Relaxed structures: Ga3Al2Sb5

Films of Ga3Al2Sb5 with (11-20) faces were cut to different thicknesses. Each has the bulk's composition, and bare surfaces. Indices refer to the conventional cell of the ordered crystal (R3m). On the cubic axes of the simpler crystal in which Al and Ga aren't told apart, (11-20) is of the type {110}. The in-plane lattice was held at the bulk's, and all atoms relaxed.

Ga3Al2Sb5 (R3m), relaxed in PBE (VASP):
{"group": "R3m", "cell": {"a": 4.402, "c": 53.835}, "sites": [["Al", "3a", 0, 0, 0.2001], ["Al", "3a", 0, 0, 0.4], ["Ga", "3a", 0, 0, 0.6001], ["Ga", "3a", 0, 0, 0.8], ["Ga", "3a", 0, 0, 0.9999], ["Sb", "3a", 0, 0, 0.15], ["Sb", "3a", 0, 0, 0.3499], ["Sb", "3a", 0, 0, 0.55], ["Sb", "3a", 0, 0, 0.75], ["Sb", "3a", 0, 0, 0.95]]}

The (11-20) surface of Ga3Al2Sb5 (R3m), 4.4 Å film, relaxed in PBE (VASP):
20
Lattice="18.1241 0 0 -1.069 7.5485 0 0 0 15.2008" pbc="T T F"
Sb 16.888 1.311 6.214
Sb 9.435 2.805 6.211
Sb 1.968 4.318 6.207
Sb 12.618 5.856 6.198
Sb 5.16 7.351 6.205
Al 14.561 0.582 7.337
Al 7.108 2.078 7.335
Ga -0.376 3.612 7.294
Ga 10.288 5.108 7.292
Ga 2.827 6.61 7.3
Ga 10.823 1.333 7.909
Ga 3.362 2.836 7.901
Al 14.027 4.356 7.864
Al 6.574 5.853 7.866
Ga -0.911 7.386 7.906
Sb 2.502 0.544 8.993
Sb 13.153 2.081 9.003
Sb 5.694 3.577 8.996
Sb 16.354 5.085 8.987
Sb 8.9 6.58 8.99

The (11-20) surface of Ga3Al2Sb5 (R3m), 6.6 Å film, relaxed in PBE (VASP):
30
Lattice="18.1241 0 0 -1.069 7.5485 0 0 0 17.4016" pbc="T T F"
Sb 17.086 1.098 6.236
Sb 9.629 2.606 6.241
Sb 2.16 4.126 6.245
Sb 12.819 5.636 6.236
Sb 5.352 7.149 6.236
Ga -0.374 3.6 6.93
Ga 10.293 5.107 6.938
Ga 2.826 6.627 6.946
Al 14.568 0.571 6.979
Al 7.108 2.08 6.981
Ga 17.894 0.219 8.701
Sb 2.483 0.554 8.701
Ga 10.44 1.721 8.701
Sb 13.158 2.08 8.701
Ga 2.975 3.241 8.701
Sb 5.694 3.593 8.701
Al 13.637 4.779 8.701
Sb 16.351 5.076 8.701
Al 6.173 6.293 8.701
Sb 8.886 6.585 8.701
Al 14.568 0.571 10.423
Al 7.108 2.08 10.421
Ga -0.374 3.6 10.472
Ga 10.293 5.107 10.463
Ga 2.826 6.627 10.456
Sb 17.086 1.098 11.166
Sb 9.629 2.606 11.161
Sb 2.16 4.126 11.157
Sb 12.819 5.636 11.166
Sb 5.352 7.149 11.166

The (11-20) surface of Ga3Al2Sb5 (R3m), 8.8 Å film, relaxed in PBE (VASP):
40
Lattice="18.1241 0 0 -1.069 7.5485 0 0 0 19.6025" pbc="T T F"
Sb 17.088 1.102 6.205
Sb 9.632 2.61 6.21
Sb 2.16 4.126 6.208
Sb 12.812 5.644 6.185
Sb 5.347 7.154 6.189
Ga -0.323 3.549 7.03
Ga 10.34 5.058 7.036
Ga 2.874 6.57 7.042
Al 14.62 0.514 7.079
Al 7.162 2.022 7.08
Ga 17.997 0.124 8.566
Ga 10.535 1.631 8.572
Ga 3.068 3.144 8.568
Al 13.72 4.682 8.55
Al 6.255 6.193 8.553
Sb 2.548 0.492 8.779
Sb 13.215 2.02 8.782
Sb 5.751 3.529 8.777
Sb 16.407 5.019 8.771
Sb 8.942 6.528 8.772
Sb 16.942 1.244 10.832
Sb 9.476 2.754 10.831
Sb 2.014 4.266 10.824
Sb 12.68 5.794 10.821
Sb 5.216 7.304 10.826
Al 6.789 2.418 11.05
Ga 17.462 3.898 11.037
Ga 10.001 5.405 11.03
Ga 2.533 6.918 11.034
Al 14.254 0.908 11.052
Al 14.085 4.288 12.524
Al 6.627 5.796 12.522
Ga 10.874 1.284 12.567
Ga 3.409 2.796 12.56
Ga -0.858 7.324 12.572
Sb 2.695 0.352 13.395
Sb 13.346 1.87 13.417
Sb 5.882 3.38 13.414
Sb 16.553 4.877 13.397
Sb 9.097 6.384 13.392
